FePdSb6 (C2/m)

The starting structure is Materials Project mp-1224896.

VASP relaxed the atoms and the lattice in PBE, with PBE PAW potentials (Fe_pv, Pd, Sb), a 520 eV cutoff, Gaussian smearing of 0.1 eV and 4×4×4 k-points along the computed cell's own vectors. The spins are collinear and spin–orbit coupling is left out, so no moment has an orbital part. An atom's moment is the part within a sphere round it, so the atoms' moments needn't add up to the cell's.

Computing times, on virtual CPUs of a shared server
Method | k-points | Work | Runs | Total CPU time
PBE (VASP) | 4×4×4 | 1 cell of 16 atoms, relaxed | 3 | 1.8 h
A total includes any relaxation, mostly from another method's geometry, and further runs for band edges, spin states, other properties or references, whose cells and meshes can differ.

The PBE formation energy is against the pure elements, each relaxed by the same method, and has no fitted corrections. In a test on known compounds, such values lay typically 0.05 eV per atom from measured enthalpies, and over 0.18 in one case of ten. It doesn't show whether the crystal is stable against other compounds.

The crystal is monoclinic (C2/m). Its 16-atom cell in POSCAR format:
FePdSb6
1.0
6.5661 -4.6369 0.0002
6.5661 4.6369 0.0002
-6.56 0 6.6107
Fe Pd Sb
2 2 12
Direct
0.5 0 0.5
0 0.5 0.5
0 0.5 0
0.5 0 0
0.3247 0.3247 0.485
0.6753 0.6753 0.515
0.3505 0.3505 0.1985
0.6495 0.6495 0.8015
0.8325 0.1474 0.6517
0.1675 0.8526 0.3483
0.1474 0.8325 0.6517
0.8526 0.1675 0.3483
0.1811 0.5065 0.8333
0.8189 0.4935 0.1667
0.4935 0.8189 0.1667
0.5065 0.1811 0.8333

Spin moments in μB, in the same order of atoms:
PBE: 0.00 0.00 0.00 0.00 0.00 0.00 0.00 0.00 0.00 0.00 0.00 0.00 0.00 0.00 0.00 0.00

Net spin moment of the 16-atom cell: PBE gives 0.00 μB
Formation energy: PBE gives −0.193 eV/atom
Volume: PBE gives 25.16 Å³ per atom

In PBE the state given has no atom with a moment of 0.1 μB or more, and a gap at the computed k-points. Its spins started with sizes of 3 μB on Fe. The crystal was first relaxed from a start with parallel spins, and one other pattern of signs was then tried at that geometry. That ended with much the same moments as the first. An order that wasn't tried may lie lower. The relaxation kept the symmetry of the atoms and their starting spins. Any distortions of under 0.02 Å were then averaged out.